Relaxed structures: Nb2MnPd

In Nb2MnPd, one Pd atom in 8 was replaced by Co, Cu or Pt. All runs used one cell of 32 atoms, in which the atoms and the lattice relaxed.

Nb2MnPd (P4/mmm), relaxed in BEEF-vdW (VASP):
{"group": "P4/mmm", "cell": {"a": 2.926, "c": 7.327}, "sites": [["Mn", "1c", 0.5, 0.5, 0], ["Nb", "2g", 0, 0, 0.2188], ["Pd", "1d", 0.5, 0.5, 0.5]]}

Nb2MnPd (P4/mmm), relaxed in r2SCAN+rVV10 (our DFT code):
{"group": "P4/mmm", "cell": {"a": 2.9, "c": 7.223}, "sites": [["Mn", "1c", 0.5, 0.5, 0], ["Nb", "2g", 0, 0, 0.2202], ["Pd", "1d", 0.5, 0.5, 0.5]]}

Nb2MnPd (P4/mmm), relaxed in HSE06 (our DFT code):
{"group": "P4/mmm", "cell": {"a": 2.909, "c": 7.199}, "sites": [["Mn", "1c", 0.5, 0.5, 0], ["Nb", "2g", 0, 0, 0.2189], ["Pd", "1d", 0.5, 0.5, 0.5]]}

Co substituting for Pd in Nb2MnPd (P4/mmm), 1 in 8, relaxed in r2SCAN (our DFT code):
{"group": "I4/mmm", "cell": {"a": 8.239, "c": 14.329}, "sites": [["Co", "2a", 0, 0, 0], ["Mn", "4d", 0, 0.5, 0.25], ["Mn", "4e", 0, 0, 0.2526], ["Mn", "8f", 0.25, 0.25, 0.25], ["Nb", "16n", 0, 0.243, 0.1357], ["Nb", "16n", 0, 0.2541, 0.3585], ["Pd", "2b", 0, 0, 0.5], ["Pd", "4c", 0, 0.5, 0], ["Pd", "8h", 0.2477, 0.2477, 0.5]]}

Co substituting for Pd in Nb2MnPd (P4/mmm), 1 in 8, relaxed in PBEsol (our DFT code):
{"group": "I4/mmm", "cell": {"a": 8.156, "c": 14.301}, "sites": [["Co", "2a", 0, 0, 0], ["Mn", "4d", 0, 0.5, 0.25], ["Mn", "4e", 0, 0, 0.254], ["Mn", "8f", 0.25, 0.25, 0.25], ["Nb", "16n", 0, 0.2413, 0.1351], ["Nb", "16n", 0, 0.2557, 0.3581], ["Pd", "2b", 0, 0, 0.5], ["Pd", "4c", 0, 0.5, 0], ["Pd", "8h", 0.2469, 0.2469, 0.5]]}

Co substituting for Pd in Nb2MnPd (P4/mmm), 1 in 8, relaxed in BEEF-vdW (VASP):
{"group": "I4/mmm", "cell": {"a": 8.285, "c": 14.492}, "sites": [["Co", "2a", 0, 0, 0], ["Mn", "4d", 0, 0.5, 0.25], ["Mn", "4e", 0, 0, 0.2541], ["Mn", "8f", 0.25, 0.25, 0.25], ["Nb", "16n", 0, 0.2415, 0.136], ["Nb", "16n", 0, 0.2554, 0.3577], ["Pd", "2b", 0, 0, 0.5], ["Pd", "4c", 0, 0.5, 0], ["Pd", "8h", 0.2478, 0.2478, 0.5]]}

Co substituting for Pd in Nb2MnPd (P4/mmm), 1 in 8, relaxed in r2SCAN+rVV10 (our DFT code):
{"group": "I4/mmm", "cell": {"a": 8.217, "c": 14.278}, "sites": [["Co", "2a", 0, 0, 0], ["Mn", "4d", 0, 0.5, 0.25], ["Mn", "4e", 0, 0, 0.2525], ["Mn", "8f", 0.25, 0.25, 0.25], ["Nb", "16n", 0, 0.2431, 0.1356], ["Nb", "16n", 0, 0.254, 0.3587], ["Pd", "2b", 0, 0, 0.5], ["Pd", "4c", 0, 0.5, 0], ["Pd", "8h", 0.2476, 0.2476, 0.5]]}

Co substituting for Pd in Nb2MnPd (P4/mmm), 1 in 8, relaxed in HSE06 (our DFT code):
{"group": "I4/mmm", "cell": {"a": 8.255, "c": 14.185}, "sites": [["Co", "2a", 0, 0, 0], ["Mn", "4d", 0, 0.5, 0.25], ["Mn", "4e", 0, 0, 0.25], ["Mn", "8f", 0.25, 0.25, 0.25], ["Nb", "16n", 0, 0.2453, 0.1367], ["Nb", "16n", 0, 0.2517, 0.3588], ["Pd", "2b", 0, 0, 0.5], ["Pd", "4c", 0, 0.5, 0], ["Pd", "8h", 0.2491, 0.2491, 0.5]]}

Cu substituting for Pd in Nb2MnPd (P4/mmm), 1 in 8, relaxed in r2SCAN (our DFT code):
{"group": "I4/mmm", "cell": {"a": 8.225, "c": 14.449}, "sites": [["Cu", "2a", 0, 0, 0], ["Mn", "4d", 0, 0.5, 0.25], ["Mn", "4e", 0, 0, 0.2468], ["Mn", "8f", 0.25, 0.25, 0.25], ["Nb", "16n", 0, 0.249, 0.3591], ["Nb", "16n", 0, 0.2505, 0.1389], ["Pd", "2b", 0, 0, 0.5], ["Pd", "4c", 0, 0.5, 0], ["Pd", "8h", 0.2482, 0.2482, 0]]}

Cu substituting for Pd in Nb2MnPd (P4/mmm), 1 in 8, relaxed in PBEsol (our DFT code):
{"group": "I4/mmm", "cell": {"a": 8.148, "c": 14.397}, "sites": [["Cu", "2a", 0, 0, 0], ["Mn", "4d", 0, 0.5, 0.25], ["Mn", "4e", 0, 0, 0.2471], ["Mn", "8f", 0.25, 0.25, 0.25], ["Nb", "16n", 0, 0.2491, 0.3594], ["Nb", "16n", 0, 0.2505, 0.1388], ["Pd", "2b", 0, 0, 0.5], ["Pd", "4c", 0, 0.5, 0], ["Pd", "8h", 0.2481, 0.2481, 0]]}

Cu substituting for Pd in Nb2MnPd (P4/mmm), 1 in 8, relaxed in BEEF-vdW (VASP):
{"group": "I4/mmm", "cell": {"a": 8.276, "c": 14.604}, "sites": [["Cu", "2a", 0, 0, 0], ["Mn", "4d", 0, 0.5, 0.25], ["Mn", "4e", 0, 0, 0.2471], ["Mn", "8f", 0.25, 0.25, 0.25], ["Nb", "16n", 0, 0.2489, 0.3589], ["Nb", "16n", 0, 0.2505, 0.1396], ["Pd", "2b", 0, 0, 0.5], ["Pd", "4c", 0, 0.5, 0], ["Pd", "8h", 0.2478, 0.2478, 0]]}

Cu substituting for Pd in Nb2MnPd (P4/mmm), 1 in 8, relaxed in r2SCAN+rVV10 (our DFT code):
{"group": "I4/mmm", "cell": {"a": 8.203, "c": 14.397}, "sites": [["Cu", "2a", 0, 0, 0], ["Mn", "4d", 0, 0.5, 0.25], ["Mn", "4e", 0, 0, 0.2469], ["Mn", "8f", 0.25, 0.25, 0.25], ["Nb", "16n", 0, 0.2491, 0.3593], ["Nb", "16n", 0, 0.2504, 0.1386], ["Pd", "2b", 0, 0, 0.5], ["Pd", "4c", 0, 0.5, 0], ["Pd", "8h", 0.2484, 0.2484, 0]]}

Cu substituting for Pd in Nb2MnPd (P4/mmm), 1 in 8, relaxed in HSE06 (our DFT code):
{"group": "I4/mmm", "cell": {"a": 8.224, "c": 14.373}, "sites": [["Cu", "2a", 0, 0, 0], ["Mn", "4d", 0, 0.5, 0.25], ["Mn", "4e", 0, 0, 0.2473], ["Mn", "8f", 0.25, 0.25, 0.25], ["Nb", "16n", 0, 0.2489, 0.3589], ["Nb", "16n", 0, 0.251, 0.1399], ["Pd", "2b", 0, 0, 0.5], ["Pd", "4c", 0, 0.5, 0], ["Pd", "8h", 0.2483, 0.2483, 0]]}

Pt substituting for Pd in Nb2MnPd (P4/mmm), 1 in 8, relaxed in r2SCAN (our DFT code):
{"group": "I4/mmm", "cell": {"a": 8.229, "c": 14.491}, "sites": [["Mn", "4d", 0, 0.5, 0.25], ["Mn", "4e", 0, 0, 0.2527], ["Mn", "8f", 0.25, 0.25, 0.25], ["Nb", "16n", 0, 0.2476, 0.1397], ["Nb", "16n", 0, 0.2519, 0.3596], ["Pd", "2b", 0, 0, 0.5], ["Pd", "4c", 0, 0.5, 0], ["Pd", "8h", 0.2488, 0.2488, 0.5], ["Pt", "2a", 0, 0, 0]]}

Pt substituting for Pd in Nb2MnPd (P4/mmm), 1 in 8, relaxed in PBEsol (our DFT code):
{"group": "I4/mmm", "cell": {"a": 8.151, "c": 14.446}, "sites": [["Mn", "4d", 0, 0.5, 0.25], ["Mn", "4e", 0, 0, 0.2527], ["Mn", "8f", 0.25, 0.25, 0.25], ["Nb", "16n", 0, 0.2472, 0.1393], ["Nb", "16n", 0, 0.2524, 0.3595], ["Pd", "2b", 0, 0, 0.5], ["Pd", "4c", 0, 0.5, 0], ["Pd", "8h", 0.2486, 0.2486, 0.5], ["Pt", "2a", 0, 0, 0]]}

Pt substituting for Pd in Nb2MnPd (P4/mmm), 1 in 8, relaxed in BEEF-vdW (VASP):
{"group": "I4/mmm", "cell": {"a": 8.279, "c": 14.641}, "sites": [["Mn", "4d", 0, 0.5, 0.25], ["Mn", "4e", 0, 0, 0.2529], ["Mn", "8f", 0.25, 0.25, 0.25], ["Nb", "16n", 0, 0.2468, 0.1398], ["Nb", "16n", 0, 0.2526, 0.3588], ["Pd", "2b", 0, 0, 0.5], ["Pd", "4c", 0, 0.5, 0], ["Pd", "8h", 0.2484, 0.2484, 0.5], ["Pt", "2a", 0, 0, 0]]}

Pt substituting for Pd in Nb2MnPd (P4/mmm), 1 in 8, relaxed in r2SCAN+rVV10 (our DFT code):
{"group": "I4/mmm", "cell": {"a": 8.206, "c": 14.441}, "sites": [["Mn", "4d", 0, 0.5, 0.25], ["Mn", "4e", 0, 0, 0.2527], ["Mn", "8f", 0.25, 0.25, 0.25], ["Nb", "16n", 0, 0.2477, 0.1396], ["Nb", "16n", 0, 0.2519, 0.3599], ["Pd", "2b", 0, 0, 0.5], ["Pd", "4c", 0, 0.5, 0], ["Pd", "8h", 0.2489, 0.2489, 0.5], ["Pt", "2a", 0, 0, 0]]}

Pt substituting for Pd in Nb2MnPd (P4/mmm), 1 in 8, relaxed in HSE06 (our DFT code):
{"group": "I4/mmm", "cell": {"a": 8.229, "c": 14.391}, "sites": [["Mn", "4d", 0, 0.5, 0.25], ["Mn", "4e", 0, 0, 0.2524], ["Mn", "8f", 0.25, 0.25, 0.25], ["Nb", "16n", 0, 0.2478, 0.1403], ["Nb", "16n", 0, 0.2517, 0.3594], ["Pd", "2b", 0, 0, 0.5], ["Pd", "4c", 0, 0.5, 0], ["Pd", "8h", 0.2495, 0.2495, 0.5], ["Pt", "2a", 0, 0, 0]]}
